Relaxed structures: Mg2Rh6C

Films of Mg2Rh6C with (111) faces were cut to different thicknesses. Each has the bulk's composition, and bare surfaces. Indices refer to the conventional cell of the ordered crystal (Fm-3m). The in-plane lattice was held at the bulk's, and all atoms relaxed.

Mg2Rh6C (Fm-3m), relaxed in PBEsol:
{"group": "Fm-3m", "cell": {"a": 7.824}, "sites": [["C", "4a", 0, 0, 0], ["Mg", "8c", 0.25, 0.25, 0.25], ["Rh", "24e", 0, 0, 0.2568]]}

Mg2Rh6C (Fm-3m), relaxed in r2SCAN+D3(BJ):
{"group": "Fm-3m", "cell": {"a": 7.823}, "sites": [["C", "4a", 0, 0, 0], ["Mg", "8c", 0.25, 0.25, 0.25], ["Rh", "24e", 0, 0, 0.2569]]}

The (111) surface of Mg2Rh6C (Fm-3m), 4.5 Å film, relaxed in r2SCAN:
9
Lattice="5.558 0 0 -2.779 4.8134 0 0 0 15.3199" pbc="T T F"
Mg 0 0 6.381
Rh 2.779 0.076 6.575
Rh 1.455 2.369 6.575
Rh 4.103 2.369 6.575
C 0 3.209 7.66
Rh 0 1.529 8.745
Rh -1.455 4.049 8.745
Rh 1.455 4.049 8.745
Mg 2.779 1.604 8.939

The (111) surface of Mg2Rh6C (Fm-3m), 4.5 Å film, relaxed in PBEsol:
9
Lattice="5.5325 0 0 -2.7662 4.7913 0 0 0 15.3199" pbc="T T F"
Mg 0 0 6.347
Rh 2.766 0.079 6.586
Rh 1.452 2.356 6.586
Rh 4.081 2.356 6.586
C 0 3.194 7.66
Rh 0 1.518 8.734
Rh -1.452 4.032 8.734
Rh 1.452 4.032 8.734
Mg 2.766 1.597 8.973

The (111) surface of Mg2Rh6C (Fm-3m), 4.5 Å film, relaxed in r2SCAN+D3(BJ):
9
Lattice="5.5319 0 0 -2.766 4.7908 0 0 0 15.3199" pbc="T T F"
Mg 0 0 6.374
Rh 2.766 0.074 6.57
Rh 1.447 2.358 6.57
Rh 4.085 2.358 6.57
C 0 3.194 7.66
Rh 0 1.523 8.75
Rh -1.447 4.029 8.75
Rh 1.447 4.029 8.75
Mg 2.766 1.597 8.946

The (111) surface of Mg2Rh6C (Fm-3m), 9.0 Å film, relaxed in r2SCAN:
18
Lattice="5.558 0 0 -2.779 4.8134 0 0 0 19.8372" pbc="T T F"
Mg 0 0 6.454
Rh 2.779 0.052 6.561
Rh 1.434 2.381 6.561
Rh 4.124 2.381 6.561
C 0 3.209 7.653
Rh 0 1.559 8.841
Mg 2.779 1.604 8.786
Rh -1.429 4.034 8.841
Rh 1.429 4.034 8.841
Rh 1.35 0.779 10.997
Rh 4.208 0.779 10.997
Rh 2.779 3.255 10.997
Mg 0 3.209 11.051
C 2.779 1.604 12.184
Rh -1.345 2.433 13.276
Rh 1.345 2.433 13.276
Rh 0 4.762 13.276
Mg 0 0 13.384

The (111) surface of Mg2Rh6C (Fm-3m), 9.0 Å film, relaxed in PBEsol:
18
Lattice="5.5325 0 0 -2.7662 4.7913 0 0 0 19.8372" pbc="T T F"
Mg 0 0 6.44
Rh 2.766 0.054 6.579
Rh 1.43 2.368 6.579
Rh 4.102 2.368 6.579
C 0 3.194 7.67
Rh 0 1.549 8.84
Mg 2.766 1.597 8.802
Rh -1.425 4.017 8.84
Rh 1.425 4.017 8.84
Rh 1.341 0.774 10.997
Rh 4.191 0.774 10.997
Mg 0 3.194 11.035
Rh 2.766 3.243 10.997
C 2.766 1.597 12.168
Rh -1.336 2.423 13.258
Rh 1.336 2.423 13.258
Rh 0 4.737 13.258
Mg 0 0 13.397

The (111) surface of Mg2Rh6C (Fm-3m), 9.0 Å film, relaxed in r2SCAN+D3(BJ):
18
Lattice="5.5319 0 0 -2.766 4.7908 0 0 0 19.8372" pbc="T T F"
Mg 0 0 6.457
Rh 2.766 0.053 6.562
Rh 1.429 2.369 6.562
Rh 4.103 2.369 6.562
C 0 3.194 7.656
Rh 0 1.551 8.843
Mg 2.766 1.597 8.79
Rh -1.423 4.015 8.843
Rh 1.423 4.015 8.843
Rh 1.343 0.776 10.994
Rh 4.189 0.776 10.994
Mg 0 3.194 11.047
Rh 2.766 3.24 10.994
C 2.766 1.597 12.181
Rh -1.337 2.422 13.275
Rh 1.337 2.422 13.275
Rh 0 4.738 13.275
Mg 0 0 13.38

The (111) surface of Mg2Rh6C (Fm-3m), 13.6 Å film, relaxed in r2SCAN:
27
Lattice="5.558 0 0 -2.779 4.8134 0 0 0 24.3545" pbc="T T F"
Mg 0 0 6.442
Rh 2.779 0.05 6.538
Rh 1.433 2.381 6.538
Rh 4.125 2.381 6.538
C 0 3.209 7.651
Rh 0 1.557 8.818
Mg 2.779 1.604 8.781
Rh -1.43 4.035 8.818
Rh 1.43 4.035 8.818
Rh 1.358 0.784 11.002
Rh 4.2 0.784 11.002
Rh 2.779 3.245 11.002
Mg 0 3.209 11.061
C 2.779 1.604 12.177
Mg 0 0 13.294
Rh -1.358 2.425 13.352
Rh 1.358 2.425 13.352
Rh 0 4.777 13.352
Rh 0 1.652 15.536
Rh -1.349 3.988 15.536
Rh 1.349 3.988 15.536
Mg 2.779 1.604 15.574
C 0 0 16.703
Rh 1.433 0.827 17.817
Rh 4.125 0.827 17.817
Rh 2.779 3.158 17.817
Mg 0 3.209 17.912

The (111) surface of Mg2Rh6C (Fm-3m), 13.6 Å film, relaxed in PBEsol:
27
Lattice="5.5325 0 0 -2.7662 4.7913 0 0 0 24.3545" pbc="T T F"
Mg 0 0 6.438
Rh 2.766 0.054 6.568
Rh 1.43 2.369 6.568
Rh 4.103 2.369 6.568
C 0 3.194 7.676
Rh 0 1.548 8.829
Mg 2.766 1.597 8.805
Rh -1.426 4.017 8.829
Rh 1.426 4.017 8.829
Rh 1.35 0.78 11.008
Rh 4.182 0.78 11.008
Rh 2.766 3.232 11.008
Mg 0 3.194 11.061
C 2.766 1.597 12.177
Mg 0 0 13.293
Rh -1.35 2.415 13.346
Rh 1.35 2.415 13.346
Rh 0 4.753 13.346
Rh 0 1.646 15.525
Mg 2.766 1.597 15.549
Rh -1.34 3.968 15.525
Rh 1.34 3.968 15.525
C 0 0 16.679
Rh 1.43 0.826 17.786
Rh 4.103 0.826 17.786
Rh 2.766 3.14 17.786
Mg 0 3.194 17.917

The (111) surface of Mg2Rh6C (Fm-3m), 13.6 Å film, relaxed in r2SCAN+D3(BJ):
27
Lattice="5.5319 0 0 -2.766 4.7908 0 0 0 24.3545" pbc="T T F"
Mg 0 0 6.457
Rh 2.766 0.051 6.548
Rh 1.427 2.37 6.548
Rh 4.104 2.37 6.548
C 0 3.194 7.663
Rh 0 1.55 8.83
Mg 2.766 1.597 8.794
Rh -1.424 4.016 8.83
Rh 1.424 4.016 8.83
Rh 1.35 0.78 11.006
Rh 4.182 0.78 11.006
Rh 2.766 3.231 11.006
Mg 0 3.194 11.065
C 2.766 1.597 12.177
Mg 0 0 13.289
Rh -1.35 2.414 13.348
Rh 1.35 2.414 13.348
Rh 0 4.753 13.348
Rh 0 1.644 15.524
Rh -1.342 3.969 15.524
Rh 1.342 3.969 15.524
Mg 2.766 1.597 15.56
C 0 0 16.692
Rh 1.427 0.824 17.807
Rh 4.104 0.824 17.807
Rh 2.766 3.143 17.807
Mg 0 3.194 17.897

The (111) surface of Mg2Rh6C (Fm-3m), 18.1 Å film, relaxed in r2SCAN:
36
Lattice="5.558 0 0 -2.779 4.8134 0 0 0 28.8717" pbc="T T F"
Mg 0 0 6.439
Rh 2.779 0.051 6.528
Rh 1.434 2.381 6.528
Rh 4.125 2.381 6.528
C 0 3.209 7.638
Rh 0 1.56 8.813
Mg 2.779 1.604 8.767
Rh -1.428 4.033 8.813
Rh 1.428 4.033 8.813
Rh 1.356 0.783 10.986
Rh 4.202 0.783 10.986
Rh 2.779 3.247 10.986
Mg 0 3.209 11.05
C 2.779 1.604 12.175
Mg 0 0 13.3
Rh -1.354 2.427 13.325
Rh 1.354 2.427 13.325
Rh 0 4.772 13.325
Rh 0 1.646 15.547
Rh -1.354 3.99 15.547
Rh 1.354 3.99 15.547
Mg 2.779 1.604 15.572
C 0 0 16.697
Mg 0 3.209 17.822
Rh 1.423 0.821 17.886
Rh 4.135 0.821 17.886
Rh 2.779 3.17 17.886
Mg 0 0 20.104
Rh 2.779 0.045 20.059
Rh 1.428 2.384 20.059
Rh 4.13 2.384 20.059
C 0 3.209 21.234
Rh 0 1.554 22.344
Rh -1.434 4.037 22.344
Rh 1.434 4.037 22.344
Mg 2.779 1.604 22.432

The (111) surface of Mg2Rh6C (Fm-3m), 18.1 Å film, relaxed in PBEsol:
36
Lattice="5.5325 0 0 -2.7662 4.7913 0 0 0 28.8717" pbc="T T F"
Mg 0 0 6.444
Rh 2.766 0.054 6.568
Rh 1.43 2.368 6.568
Rh 4.102 2.368 6.568
C 0 3.194 7.673
Rh 0 1.55 8.834
Mg 2.766 1.597 8.803
Rh -1.424 4.016 8.834
Rh 1.424 4.016 8.834
Rh 1.348 0.779 11.004
Rh 4.184 0.779 11.004
Rh 2.766 3.234 11.004
Mg 0 3.194 11.061
C 2.766 1.597 12.183
Mg 0 0 13.306
Rh -1.347 2.417 13.331
Rh 1.347 2.417 13.331
Rh 0 4.749 13.331
Rh 0 1.639 15.54
Rh -1.347 3.972 15.54
Rh 1.347 3.972 15.54
Mg 2.766 1.597 15.566
C 0 0 16.689
Mg 0 3.194 17.811
Rh 1.418 0.819 17.868
Rh 4.115 0.819 17.868
Rh 2.766 3.154 17.868
Rh 2.766 0.047 20.038
Rh 1.424 2.372 20.038
Rh 4.109 2.372 20.038
Mg 0 0 20.069
C 0 3.194 21.199
Rh 0 1.543 22.303
Rh -1.43 4.02 22.303
Rh 1.43 4.02 22.303
Mg 2.766 1.597 22.427

The (111) surface of Mg2Rh6C (Fm-3m), 18.1 Å film, relaxed in r2SCAN+D3(BJ):
36
Lattice="5.5319 0 0 -2.766 4.7908 0 0 0 28.8717" pbc="T T F"
Mg 0 0 6.464
Rh 2.766 0.052 6.548
Rh 1.428 2.37 6.548
Rh 4.104 2.37 6.548
C 0 3.194 7.66
Rh 0 1.553 8.835
Mg 2.766 1.597 8.791
Rh -1.421 4.014 8.835
Rh 1.421 4.014 8.835
Rh 1.348 0.779 11.001
Rh 4.183 0.779 11.001
Rh 2.766 3.234 11.001
Mg 0 3.194 11.065
C 2.766 1.597 12.184
Mg 0 0 13.305
Rh -1.346 2.417 13.331
Rh 1.346 2.417 13.331
Rh 0 4.748 13.331
Rh 0 1.639 15.541
Rh -1.346 3.971 15.541
Rh 1.346 3.971 15.541
Mg 2.766 1.597 15.566
C 0 0 16.688
Mg 0 3.194 17.807
Rh 1.417 0.818 17.871
Rh 4.114 0.818 17.871
Rh 2.766 3.154 17.871
Rh 2.766 0.044 20.036
Rh 1.421 2.373 20.036
Rh 4.111 2.373 20.036
Mg 0 0 20.081
C 0 3.194 21.212
Rh 0 1.545 22.323
Rh -1.428 4.018 22.323
Rh 1.428 4.018 22.323
Mg 2.766 1.597 22.407
